Computed properties of Ag8O3F (P-3m1)

This crystal was built from Ag2F (P-3m1) by replacing 75% of the F by O in an ordered pattern.

How was it computed?
VASP relaxed the cell in r2SCAN, with PBE PAW potentials (O, F, Ag), a 520 eV cutoff, Gaussian smearing of 0.1 eV. A copy was also relaxed with PBEsol (VASP) and the machine-learned potential SevenNet-l3i5.

Computing times, on virtual CPUs of a shared Intel Xeon server
Method | k-points | One run
r2SCAN (VASP) | 6×7×7 | 3.6 min on 8 CPUs
PBEsol (VASP) | 6×7×7 | 2.6 min on 4 CPUs
SevenNet-l3i5 | n/a | under 1 s on 1 CPU
One run is the wall time to compute the 12-atom cell from scratch, at fixed geometry with those k-points, plus any analysis of its bands, orbitals and charges, which differs between methods.

The density of states is a broadened average over interpolated bands, and can be 20% or more from the value at the Fermi level itself.

Where are the atoms?
The crystal is trigonal (P-3m1). Its primitive cell in extended XYZ format, in Å:
12
Lattice="0 0 5.1016 6.2517 0 0 -3.1259 5.4141 0" pbc="T T T"
F 0 0 0
O -1.563 2.707 0
O 3.126 0 0
O 1.563 2.707 0
Ag 0 1.864 3.583
Ag -1.512 4.482 3.583
Ag 3.126 1.805 3.695
Ag 1.512 4.482 3.583
Ag 1.614 0.932 1.519
Ag 0 3.609 1.407
Ag 4.638 0.932 1.519
Ag 3.126 3.55 1.519

What does the calculation predict?
Formation energy (eV/atom): r2SCAN gives −0.280, PBEsol gives −0.189, SevenNet-l3i5 gives −0.177
Volume per atom (Å³): r2SCAN gives 14.39, PBEsol gives 13.84, SevenNet-l3i5 gives 15.01
Bulk modulus (GPa): SevenNet-l3i5 gives 103
Density of states within 0.4 eV of E_F (states/eV per atom): r2SCAN gives 0.42, PBEsol gives 0.44

It has no band gap in r2SCAN, and the states at the Fermi level are mainly O p and Ag d.

What is known of its stability?
At 0 K, SevenNet-l3i5 finds it unstable, with imaginary vibration at the zone centre (down to 63i cm⁻¹). Its r2SCAN energy of mixing from Ag2F and Ag2O in the P-3m1 structure is −8 meV/atom.